Cubic Cr12SnSi3 from first principles

This crystal was built from Cr3Si (Pm-3n) by replacing 25% of the Si by Sn in an ordered pattern.

How was it computed?
r2SCAN: meta-GGA DFT (our DFT code), gave the structure
HSE06: hybrid DFT (our DFT code), relaxed for itself
PBEsol: plane-wave DFT (our DFT code), relaxed for itself

Computing times, on virtual CPUs of a shared AMD EPYC server
Method | k-points | One run
r2SCAN (our DFT code) | 7×7×7 | 70 s on 1 CPU
r2SCAN (VASP) | 7×7×7 | not given
PBEsol (our DFT code) | 7×7×7 | 34 s on 1 CPU
OFR2 (VASP) | 7×7×7 | not given
r2SCAN+rVV10 (our DFT code) | 7×7×7 | 49 s on 1 CPU
HSE06 (our DFT code) | 7×7×7 | 51 s on 16 CPUs
HISS (our DFT code) | 7×7×7 | 80 s on 16 CPUs
PBEsol+DMFT (w2dynamics) | 6×6×6 | not given
One run is the wall time to compute the 16-atom cell from scratch, at fixed geometry with those k-points, plus any analysis of its bands, orbitals and charges, which differs between methods. DMFT's k-points and times are for primitive cells, which can have fewer atoms, and one run covers its bands and all the iterations of its loop.

The properties listed below are for a state with no moment on Cr. HSE06 tends to make a metal's bands too wide and its moments too large, so a GGA is often nearer to measurement. The density of states is a broadened average over interpolated bands, and can be 20% or more from the value at the Fermi level itself.

Where are the atoms?
The crystal is cubic (Fm-3). Its primitive cell in POSCAR format:
Cr12SnSi3
1.0
4.5544 0 4.5544
0 4.5544 4.5544
-4.5544 0 4.5544
Sn Si Cr
1 3 12
Direct
0 0 0
0.5 0 0.5
0.25 0.5 0.75
0.75 0.5 0.25
0.3892 0 0.1291
0.8709 0 0.6108
0.6108 0 0.8709
0.1291 0 0.3892
0.8709 0.7399 0.3892
0.3892 0.7399 0.8709
0.1291 0.2601 0.6108
0.6108 0.2601 0.1291
0.1291 0.4816 0.1291
0.6108 0.5184 0.6108
0.8709 0.5184 0.8709
0.3892 0.4816 0.3892

What does the calculation predict?
Property | r2SCAN | HSE06 | PBEsol
Formation energy (eV/atom) | 0.016 | 0.625 | −0.233
Volume per atom (Å³) | 11.81 | 11.57 | 11.68
Bulk modulus (GPa) | n/a | n/a | 249
Density of states within 0.4 eV of E_F (states/eV per atom) | 0.66 | 0.45 | 0.70

It has no band gap in r2SCAN, and the states at the Fermi level are mainly Cr d. It has none in HSE06 or HISS either. Dynamical mean-field theory (PBEsol+DMFT in w2dynamics; U = 4.5 eV and J = 0.7 eV on Cr d) describes the paramagnet at 600 K. Such results depend on U and J. The paramagnet is a Fermi liquid. It has a mass enhancement of 1.3 and no large unscreened d moment.

What is known of its stability?
At 0 K, PBEsol finds no imaginary vibration at the zone centre. Its r2SCAN energy of mixing from Cr3Si and Cr3Sn in the Pm-3n structure is +10 meV/atom.